Relaxed structures: CrTaO4

In CrTaO4, a fraction x of the Cr atoms was replaced by Ti. Every composition used one cell of 12 atoms with 2 of these sites, and the atoms and the lattice relaxed.

CrTaO4 (I41md), spin-polarized, relaxed in r2SCAN+rVV10:
{"group": "I4_1md", "cell": {"a": 6.564, "c": 6.01}, "sites": [["Cr", "4a", 0, 0, 0.2503], ["O", "8b", 0, 0.301, 0.2452], ["O", "8b", 0, 0.3042, 0.7491], ["Ta", "4a", 0, 0, 0.7609]]}

TiCrTa2O8 (Imm2), spin-polarized, relaxed in r2SCAN:
{"group": "Imm2", "cell": {"a": 6.619, "b": 6.644, "c": 6.045}, "sites": [["Cr", "2b", 0, 0.5, 0.0016], ["O", "4c", 0.1961, 0.5, 0.7481], ["O", "4c", 0.1981, 0.5, 0.2548], ["O", "4d", 0, 0.199, 0.4946], ["O", "4d", 0, 0.2025, 0.0078], ["Ta", "2a", 0, 0, 0.238], ["Ta", "2b", 0, 0.5, 0.4928], ["Ti", "2a", 0, 0, 0.7572]]}

TiCrTa2O8 (Imm2), spin-polarized, relaxed in PBEsol:
{"group": "Imm2", "cell": {"a": 6.626, "b": 6.65, "c": 5.948}, "sites": [["Cr", "2b", 0, 0.5, 0.0004], ["O", "4c", 0.1978, 0.5, 0.75], ["O", "4c", 0.1995, 0.5, 0.2513], ["O", "4d", 0, 0.1995, 0.501], ["O", "4d", 0, 0.2015, 0.0014], ["Ta", "2a", 0, 0, 0.2413], ["Ta", "2b", 0, 0.5, 0.4922], ["Ti", "2a", 0, 0, 0.7587]]}

TiCrTa2O8 (Imm2), spin-polarized, relaxed in r2SCAN+rVV10:
{"group": "Imm2", "cell": {"a": 6.601, "b": 6.628, "c": 6.033}, "sites": [["Cr", "2b", 0, 0.5, 0.0016], ["O", "4c", 0.1962, 0.5, 0.7485], ["O", "4c", 0.1983, 0.5, 0.2543], ["O", "4d", 0, 0.199, 0.4951], ["O", "4d", 0, 0.203, 0.0073], ["Ta", "2a", 0, 0, 0.238], ["Ta", "2b", 0, 0.5, 0.4928], ["Ti", "2a", 0, 0, 0.7574]]}

TiTaO4 (I41md), spin-polarized, relaxed in r2SCAN+rVV10:
{"group": "I4_1md", "cell": {"a": 6.65, "c": 6.105}, "sites": [["O", "8b", 0, 0.2961, 0.238], ["O", "8b", 0, 0.301, 0.7582], ["Ta", "4a", 0, 0, 0.7598], ["Ti", "4a", 0, 0, 0.2477]]}
